Relaxed structures: Ti8N5

Biaxial strain was applied to Ti8N5 in the (100) plane. Positive strain is tensile. The atoms and the rest of the lattice relaxed, so that the only stress is the imposed one.

Ti8N5 (P-4m2), -1.5% biaxial strain in the (100) plane, relaxed in r2SCAN (VASP):
{"group": "Pmm2", "cell": {"a": 4.125, "b": 4.249, "c": 8.465}, "sites": [["N", "1a", 0, 0, 0.5004], ["N", "1a", 0, 0, 0.9989], ["N", "1b", 0, 0.5, 0.7504], ["N", "1c", 0.5, 0, 0.2492], ["N", "1d", 0.5, 0.5, 0.0007], ["Ti", "1a", 0, 0, 0.2552], ["Ti", "1a", 0, 0, 0.7445], ["Ti", "1b", 0, 0.5, 0.511], ["Ti", "1b", 0, 0.5, 0.9865], ["Ti", "1c", 0.5, 0, 0.0148], ["Ti", "1c", 0.5, 0, 0.4865], ["Ti", "1d", 0.5, 0.5, 0.2439], ["Ti", "1d", 0.5, 0.5, 0.7579]]}

Ti8N5 (P-4m2), -1.5% biaxial strain in the (100) plane, relaxed in PBEsol (VASP):
{"group": "Pmm2", "cell": {"a": 4.095, "b": 4.209, "c": 8.389}, "sites": [["N", "1a", 0, 0, 0.5003], ["N", "1a", 0, 0, 0.9991], ["N", "1b", 0, 0.5, 0.7498], ["N", "1c", 0.5, 0, 0.2499], ["N", "1d", 0.5, 0.5, 0.0007], ["Ti", "1a", 0, 0, 0.2547], ["Ti", "1a", 0, 0, 0.7449], ["Ti", "1b", 0, 0.5, 0.5116], ["Ti", "1b", 0, 0.5, 0.9859], ["Ti", "1c", 0.5, 0, 0.015], ["Ti", "1c", 0.5, 0, 0.4866], ["Ti", "1d", 0.5, 0.5, 0.2431], ["Ti", "1d", 0.5, 0.5, 0.7584]]}

Ti8N5 (P-4m2), -0.75% biaxial strain in the (100) plane, relaxed in r2SCAN (VASP):
{"group": "Pmm2", "cell": {"a": 4.156, "b": 4.219, "c": 8.53}, "sites": [["N", "1a", 0, 0, 0.5002], ["N", "1a", 0, 0, 0.9994], ["N", "1b", 0, 0.5, 0.7508], ["N", "1c", 0.5, 0, 0.2491], ["N", "1d", 0.5, 0.5, 0.0003], ["Ti", "1a", 0, 0, 0.2556], ["Ti", "1a", 0, 0, 0.7442], ["Ti", "1b", 0, 0.5, 0.5127], ["Ti", "1b", 0, 0.5, 0.9855], ["Ti", "1c", 0.5, 0, 0.0153], ["Ti", "1c", 0.5, 0, 0.486], ["Ti", "1d", 0.5, 0.5, 0.2426], ["Ti", "1d", 0.5, 0.5, 0.7583]]}

Ti8N5 (P-4m2), -0.75% biaxial strain in the (100) plane, relaxed in PBEsol (VASP):
{"group": "Pmm2", "cell": {"a": 4.127, "b": 4.183, "c": 8.452}, "sites": [["N", "1a", 0, 0, 0.5001], ["N", "1a", 0, 0, 0.9995], ["N", "1b", 0, 0.5, 0.7501], ["N", "1c", 0.5, 0, 0.2498], ["N", "1d", 0.5, 0.5, 0.0003], ["Ti", "1a", 0, 0, 0.255], ["Ti", "1a", 0, 0, 0.7447], ["Ti", "1b", 0, 0.5, 0.5132], ["Ti", "1b", 0, 0.5, 0.9849], ["Ti", "1c", 0.5, 0, 0.0156], ["Ti", "1c", 0.5, 0, 0.4859], ["Ti", "1d", 0.5, 0.5, 0.2418], ["Ti", "1d", 0.5, 0.5, 0.759]]}

Ti8N5 (P-4m2), +0.75% biaxial strain in the (100) plane, relaxed in r2SCAN (VASP):
{"group": "Pmm2", "cell": {"a": 4.159, "b": 4.219, "c": 8.658}, "sites": [["N", "1a", 0, 0, 0.5001], ["N", "1a", 0, 0, 0.9994], ["N", "1b", 0, 0.5, 0.7512], ["N", "1c", 0.5, 0, 0.2487], ["N", "1d", 0.5, 0.5, 0.0003], ["Ti", "1a", 0, 0, 0.2561], ["Ti", "1a", 0, 0, 0.7437], ["Ti", "1b", 0, 0.5, 0.5147], ["Ti", "1b", 0, 0.5, 0.9843], ["Ti", "1c", 0.5, 0, 0.0164], ["Ti", "1c", 0.5, 0, 0.4842], ["Ti", "1d", 0.5, 0.5, 0.241], ["Ti", "1d", 0.5, 0.5, 0.7599]]}

Ti8N5 (P-4m2), +0.75% biaxial strain in the (100) plane, relaxed in PBEsol (VASP):
{"group": "Pmm2", "cell": {"a": 4.135, "b": 4.189, "c": 8.58}, "sites": [["N", "1a", 0, 0, 0.5001], ["N", "1a", 0, 0, 0.9995], ["N", "1b", 0, 0.5, 0.7505], ["N", "1c", 0.5, 0, 0.2495], ["N", "1d", 0.5, 0.5, 0.0003], ["Ti", "1a", 0, 0, 0.2554], ["Ti", "1a", 0, 0, 0.7443], ["Ti", "1b", 0, 0.5, 0.5153], ["Ti", "1b", 0, 0.5, 0.9836], ["Ti", "1c", 0.5, 0, 0.0168], ["Ti", "1c", 0.5, 0, 0.4839], ["Ti", "1d", 0.5, 0.5, 0.24], ["Ti", "1d", 0.5, 0.5, 0.7607]]}

Ti8N5 (P-4m2), +1.5% biaxial strain in the (100) plane, relaxed in r2SCAN (VASP):
{"group": "Pmm2", "cell": {"a": 4.136, "b": 4.25, "c": 8.723}, "sites": [["N", "1a", 0, 0, 0.5003], ["N", "1a", 0, 0, 0.9987], ["N", "1b", 0, 0.5, 0.7513], ["N", "1c", 0.5, 0, 0.2486], ["N", "1d", 0.5, 0.5, 0.0006], ["Ti", "1a", 0, 0, 0.2562], ["Ti", "1a", 0, 0, 0.7434], ["Ti", "1b", 0, 0.5, 0.5152], ["Ti", "1b", 0, 0.5, 0.9841], ["Ti", "1c", 0.5, 0, 0.0171], ["Ti", "1c", 0.5, 0, 0.4829], ["Ti", "1d", 0.5, 0.5, 0.2406], ["Ti", "1d", 0.5, 0.5, 0.7611]]}

Ti8N5 (P-4m2), +1.5% biaxial strain in the (100) plane, relaxed in PBEsol (VASP):
{"group": "Pmm2", "cell": {"a": 4.115, "b": 4.22, "c": 8.644}, "sites": [["N", "1a", 0, 0, 0.5002], ["N", "1a", 0, 0, 0.999], ["N", "1b", 0, 0.5, 0.7506], ["N", "1c", 0.5, 0, 0.2493], ["N", "1d", 0.5, 0.5, 0.0006], ["Ti", "1a", 0, 0, 0.2555], ["Ti", "1a", 0, 0, 0.744], ["Ti", "1b", 0, 0.5, 0.516], ["Ti", "1b", 0, 0.5, 0.9833], ["Ti", "1c", 0.5, 0, 0.0176], ["Ti", "1c", 0.5, 0, 0.4826], ["Ti", "1d", 0.5, 0.5, 0.2394], ["Ti", "1d", 0.5, 0.5, 0.7619]]}

Ti8N5 (P-4m2), +1.5% biaxial strain in the (100) plane, other dimensions held, relaxed in r2SCAN (VASP):
{"group": "Pmm2", "cell": {"a": 4.187, "b": 4.25, "c": 8.723}, "sites": [["N", "1a", 0, 0, 0.5001], ["N", "1a", 0, 0, 0.9994], ["N", "1b", 0, 0.5, 0.7514], ["N", "1c", 0.5, 0, 0.2486], ["N", "1d", 0.5, 0.5, 0.0003], ["Ti", "1a", 0, 0, 0.2562], ["Ti", "1a", 0, 0, 0.7436], ["Ti", "1b", 0, 0.5, 0.5159], ["Ti", "1b", 0, 0.5, 0.9835], ["Ti", "1c", 0.5, 0, 0.0171], ["Ti", "1c", 0.5, 0, 0.483], ["Ti", "1d", 0.5, 0.5, 0.2399], ["Ti", "1d", 0.5, 0.5, 0.7611]]}

Ti8N5 (P-4m2), +1.5% biaxial strain in the (100) plane, other dimensions held, relaxed in PBEsol (VASP):
{"group": "Pmm2", "cell": {"a": 4.158, "b": 4.22, "c": 8.644}, "sites": [["N", "1a", 0, 0, 0.5001], ["N", "1a", 0, 0, 0.9995], ["N", "1b", 0, 0.5, 0.7507], ["N", "1c", 0.5, 0, 0.2493], ["N", "1d", 0.5, 0.5, 0.0003], ["Ti", "1a", 0, 0, 0.2555], ["Ti", "1a", 0, 0, 0.7443], ["Ti", "1b", 0, 0.5, 0.5165], ["Ti", "1b", 0, 0.5, 0.9829], ["Ti", "1c", 0.5, 0, 0.0176], ["Ti", "1c", 0.5, 0, 0.4827], ["Ti", "1d", 0.5, 0.5, 0.2389], ["Ti", "1d", 0.5, 0.5, 0.7619]]}
